Computed properties of NiZnPBr (R3m)

This crystal was derived from MnZnPBr (R3m; itself made from MnSe by substitution) by replacing Mn by Ni.

VASP relaxed the cell in rev-vdW-DF2, with PBE PAW potentials (P, Ni, Zn, Br), a 500 eV cutoff, Gaussian smearing of 0.1 eV.

Computing times, on virtual CPUs of a shared server
Method | k-points | One run
rev-vdW-DF2 (VASP) | 12×12×12 | 2.4 min on 1 CPU
One run is the wall time to compute the 4-atom cell from scratch, at fixed geometry with those k-points, plus any analysis of its bands, orbitals and charges, which differs between methods.

A machine-learned potential finds that this structure, once disturbed, distorts and gains at least 113 meV per atom. The density of states is a broadened average over interpolated bands, and can be 20% or more from the value at the Fermi level itself. The properties listed below are for a state with no moment on Ni. The formation energy's elemental references include the Br2 molecule and orthorhombic P. The Fermi velocity is from interpolated bands, which at times puts it 10 to 20% too low.

The crystal is trigonal (R3m). Its primitive cell in POSCAR format:
NiZnPBr
1.0
-3.4678 0 0
1.7339 -3.0032 0
1.7339 1.0011 6.5254
P Ni Zn Br
1 1 1 1
Direct
0.4807 0.7403 0.221
0.0394 0.0197 0.0592
0.9765 0.4882 0.4647
0.5034 0.2517 0.7551

Property | rev-vdW-DF2
Formation energy (eV/atom) | −0.233
Volume per atom (Å³) | 16.99
Density of states at E_F (states/eV per atom) | 0.60
Mean Fermi velocity (10⁵ m/s) | 3.8

It has no band gap in rev-vdW-DF2, and the states at the Fermi level are mainly Ni d. Local-orbital LDA in the program SIESTA disagrees on the volume per atom, giving 15.75 Å³.